Relaxed structures: LaNiGa

In LaNiGa, every La atom was replaced by Y or Lu. Each began in the structure of LaNiGa, and the atoms and the lattice relaxed within its symmetry.

LaNiGa (P-6m2), relaxed in PBEsol (our DFT code):
{"group": "P-6m2", "cell": {"a": 4.243, "c": 3.946}, "sites": [["Ga", "1d", "1/3", "2/3", 0.5], ["La", "1e", "2/3", "1/3", 0], ["Ni", "1b", 0, 0, 0.5]]}

LaNiGa (P-6m2), relaxed in optPBE-vdW (VASP):
{"group": "P-6m2", "cell": {"a": 4.322, "c": 4.029}, "sites": [["Ga", "1d", "1/3", "2/3", 0.5], ["La", "1e", "2/3", "1/3", 0], ["Ni", "1b", 0, 0, 0.5]]}

LaNiGa (P-6m2), relaxed in optB86b-vdW (VASP):
{"group": "P-6m2", "cell": {"a": 4.275, "c": 3.974}, "sites": [["Ga", "1d", "1/3", "2/3", 0.5], ["La", "1e", "2/3", "1/3", 0], ["Ni", "1b", 0, 0, 0.5]]}

LaNiGa (P-6m2), relaxed in AM05 (SIESTA):
{"group": "P-6m2", "cell": {"a": 4.244, "c": 3.945}, "sites": [["Ga", "1d", "1/3", "2/3", 0.5], ["La", "1e", "2/3", "1/3", 0], ["Ni", "1b", 0, 0, 0.5]]}

YNiGa (P-6m2), unstable to distortion according to a learned potential, relaxed in PBEsol (our DFT code):
{"group": "P-6m2", "cell": {"a": 4.186, "c": 3.569}, "sites": [["Ga", "1d", "1/3", "2/3", 0.5], ["Ni", "1b", 0, 0, 0.5], ["Y", "1e", "2/3", "1/3", 0]]}

YNiGa (P-6m2), unstable to distortion according to a learned potential, relaxed in optPBE-vdW (VASP):
{"group": "P-6m2", "cell": {"a": 4.251, "c": 3.636}, "sites": [["Ga", "1d", "1/3", "2/3", 0.5], ["Ni", "1b", 0, 0, 0.5], ["Y", "1e", "2/3", "1/3", 0]]}

YNiGa (P-6m2), unstable to distortion according to a learned potential, relaxed in optB86b-vdW (VASP):
{"group": "P-6m2", "cell": {"a": 4.213, "c": 3.586}, "sites": [["Ga", "1d", "1/3", "2/3", 0.5], ["Ni", "1b", 0, 0, 0.5], ["Y", "1e", "2/3", "1/3", 0]]}

YNiGa (P-6m2), unstable to distortion according to a learned potential, relaxed in AM05 (SIESTA):
{"group": "P-6m2", "cell": {"a": 4.202, "c": 3.537}, "sites": [["Ga", "1d", "1/3", "2/3", 0.5], ["Ni", "1b", 0, 0, 0.5], ["Y", "1e", "2/3", "1/3", 0]]}

LuNiGa (P-6m2), unstable to distortion according to a learned potential, relaxed in r2SCAN (our DFT code):
{"group": "P-6m2", "cell": {"a": 4.185, "c": 3.428}, "sites": [["Ga", "1d", "1/3", "2/3", 0.5], ["Lu", "1e", "2/3", "1/3", 0], ["Ni", "1b", 0, 0, 0.5]]}

LuNiGa (P-6m2), unstable to distortion according to a learned potential, relaxed in PBEsol (our DFT code):
{"group": "P-6m2", "cell": {"a": 4.17, "c": 3.375}, "sites": [["Ga", "1d", "1/3", "2/3", 0.5], ["Lu", "1e", "2/3", "1/3", 0], ["Ni", "1b", 0, 0, 0.5]]}

LuNiGa (P-6m2), unstable to distortion according to a learned potential, relaxed in optPBE-vdW (VASP):
{"group": "P-6m2", "cell": {"a": 4.234, "c": 3.453}, "sites": [["Ga", "1d", "1/3", "2/3", 0.5], ["Lu", "1e", "2/3", "1/3", 0], ["Ni", "1b", 0, 0, 0.5]]}

LuNiGa (P-6m2), unstable to distortion according to a learned potential, relaxed in optB86b-vdW (VASP):
{"group": "P-6m2", "cell": {"a": 4.195, "c": 3.397}, "sites": [["Ga", "1d", "1/3", "2/3", 0.5], ["Lu", "1e", "2/3", "1/3", 0], ["Ni", "1b", 0, 0, 0.5]]}

LuNiGa (P-6m2), unstable to distortion according to a learned potential, relaxed in AM05 (SIESTA):
{"group": "P-6m2", "cell": {"a": 4.186, "c": 3.334}, "sites": [["Ga", "1d", "1/3", "2/3", 0.5], ["Lu", "1e", "2/3", "1/3", 0], ["Ni", "1b", 0, 0, 0.5]]}

LuNiGa (P-6m2), held on the lattice of LaNiGa, spin-polarized, relaxed in r2SCAN (our DFT code):
{"group": "P-6m2", "cell": {"a": 4.268, "c": 4.058}, "sites": [["Ga", "1d", "1/3", "2/3", 0.5], ["Lu", "1e", "2/3", "1/3", 0], ["Ni", "1b", 0, 0, 0.5]]}

LuNiGa (P-6m2), held on the lattice of LaNiGa, spin-polarized, relaxed in PBEsol (our DFT code):
{"group": "P-6m2", "cell": {"a": 4.243, "c": 3.946}, "sites": [["Ga", "1d", "1/3", "2/3", 0.5], ["Lu", "1e", "2/3", "1/3", 0], ["Ni", "1b", 0, 0, 0.5]]}

LuNiGa (P-6m2), held on the lattice of LaNiGa, spin-polarized, relaxed in optPBE-vdW (VASP):
{"group": "P-6m2", "cell": {"a": 4.322, "c": 4.029}, "sites": [["Ga", "1d", "1/3", "2/3", 0.5], ["Lu", "1e", "2/3", "1/3", 0], ["Ni", "1b", 0, 0, 0.5]]}

LuNiGa (P-6m2), held on the lattice of LaNiGa, spin-polarized, relaxed in optB86b-vdW (VASP):
{"group": "P-6m2", "cell": {"a": 4.275, "c": 3.974}, "sites": [["Ga", "1d", "1/3", "2/3", 0.5], ["Lu", "1e", "2/3", "1/3", 0], ["Ni", "1b", 0, 0, 0.5]]}

LuNiGa (P-6m2), held on the lattice of LaNiGa, spin-polarized, relaxed in AM05 (SIESTA):
{"group": "P-6m2", "cell": {"a": 4.244, "c": 3.944}, "sites": [["Ga", "1d", "1/3", "2/3", 0.5], ["Lu", "1e", "2/3", "1/3", 0], ["Ni", "1b", 0, 0, 0.5]]}
